Monoclinic MnMgCl2Br2 from first principles

This crystal was modelled from MnNiCl2Br2 (C2/m; itself made from NiBr2 by substitution) by replacing Ni by Mg.

The geometry is from rVV10 (our DFT code, 420 eV cutoff) under symmetry constraints. Single-point runs followed with the hybrid r2SCAN0 (our DFT code) and PBE (GPAW).

Computing times, on virtual CPUs of a shared Intel Xeon (Granite Rapids) server
Method | k-points | One run
rVV10 (our DFT code) | 7×7×4 | 2.7 min on 2 CPUs
PBE (GPAW) | 7×7×4 | not given
r2SCAN0 (our DFT code) | 4×4×2 | 2.9 min on 8 CPUs
One run is the wall time to compute the 6-atom cell from scratch, at fixed geometry with those k-points, plus any analysis of its bands, orbitals and charges, which differs between methods.

The formation energy's elemental references include the Br2 molecule and antiferromagnetic fcc Mn. Bulk MnMgCl2Br2 was computed with parallel spins. At its relaxed geometry under rVV10, the lower of two antiparallel starts ends within 15 meV per magnetic atom, so the true order is left open. The geometry comes from the rVV10 functional, which tends to make lattice constants too large, by up to about 3%.

data_MnMgCl2Br2
_symmetry_space_group_name_H-M 'C2/m'
_symmetry_Int_Tables_number 12
_cell_length_a 12.354
_cell_length_b 3.759
_cell_length_c 6.543
_cell_angle_alpha 90
_cell_angle_beta 97.83
_cell_angle_gamma 90
loop_
_atom_site_label
_atom_site_fract_x
_atom_site_fract_y
_atom_site_fract_z
Cl1 0.3899 0 0.135
Mn1 0 0.5 0.5
Mg1 0 0 0
Br1 0.1283 0 0.3658

At 0 K, rVV10 finds no imaginary vibration at the zone centre.

Band gap (eV): rVV10 gives 1.39, r2SCAN0 gives 5.64, PBE gives 1.58
Formation energy (eV/atom): rVV10 gives −1.525
Spin moment per atom (μB): rVV10 gives 0.83, r2SCAN0 gives 0.83, PBE gives 0.83
Volume per atom (Å³): rVV10 gives 25.08

In rVV10 the valence edge is mainly Br p and Mn d; the conduction edge is mainly Mn d. Local-orbital LDA in the program SIESTA disagrees on the volume per atom, giving 22.40 Å³. Local-orbital LDA in the program CP2K has no result, as it didn't converge within the allowed steps.